Relaxed structures: Tl5F3Br2

The amount of S in Tl5F3Br2 was varied, by putting it in place of one Br atom in cells of 30 and 20 atoms. In each cell the atoms and the lattice relaxed.

S substituting for Br in Tl5F3Br2 (C2/m), 16.7% S, spin-polarized, relaxed in PBEsol:
30
Lattice="7.179 -6.3921 -0.1388 7.179 6.3921 -0.1388 -4.6268 0 8.6898" pbc="T T T"
F 12.205 -0.136 1.214
F 5.026 2.267 1.353
Br 8.195 -4.405 1.585
Br 8.195 0.143 1.585
Tl 10.786 -2.131 1.707
F 5.153 -2.131 1.914
Br 8.417 4.261 1.917
Tl 3.865 -4.308 2.122
Tl 3.865 0.046 2.122
Tl 6.518 2.134 3.543
Tl 6.962 -2.131 3.627
Tl -0.661 -0.003 3.681
F 5.367 -3.911 4.441
F 5.367 -0.35 4.441
F 5.073 4.261 4.444
Tl 10.265 -0.174 4.596
Tl 3.086 2.305 4.735
Tl 3.378 -2.131 4.879
S 8.568 -2.131 5.938
Br 8.575 2.018 6.109
Br 1.396 0.112 6.248
F 4.494 2.151 6.732
F -2.685 -0.021 6.871
Tl 5.917 -0.015 6.944
Tl -1.29 -2.131 6.971
F 4.464 -2.131 7.111
Tl -1.262 2.146 7.083
Tl 9.548 -0.262 8.204
Tl 2.369 2.393 8.343
Tl 2.231 -2.131 8.48

S substituting for Br in Tl5F3Br2 (C2/m), 25% S, spin-polarized, relaxed in PBEsol:
20
Lattice="-6.8906 2.2008 -0.1795 -0.0618 8.5784 -0.0411 -2.7858 -2.0812 -8.7189" pbc="T T T"
Br -8.455 2.091 -7.351
Tl -5.678 0.118 -7.348
F -4.634 6.277 -7.074
F -4.53 2.43 -6.938
Br -8.419 6.755 -6.887
Tl -6 4.337 -6.276
Tl -3.162 2.062 -4.871
F -5.337 8.571 -4.937
Tl -3.35 6.689 -4.812
F -4.252 4.285 -4.348
Tl -6.698 1.973 -3.925
Tl -6.995 6.858 -3.88
F -4.998 6.664 -2.49
F -4.928 1.949 -2.227
S -1.301 6.592 -1.994
Br -1.172 2.114 -1.861
Tl -3.95 4.356 -1.829
Tl -3.773 8.493 -1.288
Tl -6.892 6.723 -0.255
Tl -0.134 8.303 -0.127
